Trigonal LiInPI from first principles

LiInPI was derived from LiGaPBr (R3m; itself made from GeTe by substitution) by replacing Ga by In, then replacing Br by I.

Structure relaxed by PBE+D3(BJ) in the program GPAW. Also run on that structure: the hybrid HSE06@PBE (GPAW), r2SCAN (VASP) and LDA (Quantum ESPRESSO).

Computing times, on virtual CPUs of a shared server
Method | k-points | One run
PBE+D3(BJ) (GPAW) | 9×9×9 | 2.4 min on 2 CPUs
LDA (Quantum ESPRESSO) | 9×9×9 | not given
r2SCAN (VASP) | 9×9×9 | not given
HSE06@PBE (GPAW) | 5×5×5 | 8.1 min on 2 CPUs
One run is the wall time to compute the 4-atom cell from scratch, at fixed geometry with those k-points, plus any analysis of its bands, orbitals and charges, which differs between methods.

A machine-learned potential finds that this structure, once disturbed, distorts and gains at least 40 meV per atom. The HSE06@PBE k-mesh misses a band edge, which was reached by a step of 0.40 eV along the PBE+D3(BJ) bands. Spin-orbit coupling is left out of the properties listed below, though the crystal holds I. The formation energy's elemental references include the I2 molecule and orthorhombic P.

The crystal is trigonal (R3m). Its primitive cell in JSON:
{"lattice_angstrom": [[2.0282, 3.513, 0.0], [-2.0282, 3.513, 0.0], [0.0, -2.342, 6.7673]], "species": ["Li", "P", "In", "I"], "fractional": [[0.9918, 0.9918, 0.9754], [0.2425, 0.2425, 0.7274], [0.5276, 0.5276, 0.5827], [0.7381, 0.7381, 0.2144]]}

Li has 3 I at 2.85 and 3 P at 2.88 Å; In has 3 P at 2.54 Å.

Property | Method and value
Band gap (eV) | PBE+D3(BJ) gives 0.63, HSE06@PBE gives 1.21, r2SCAN gives 0.93, LDA gives 0.52
Formation energy (eV/atom) | PBE+D3(BJ) gives −0.630
Volume per atom (Å³) | PBE+D3(BJ) gives 24.11
Harmonic-mean electron mass (m_e) | PBE+D3(BJ) gives 0.399, r2SCAN gives 0.406

In PBE+D3(BJ) the gap is indirect; the valence edge is mainly P p; the conduction edge is mainly In s and P p.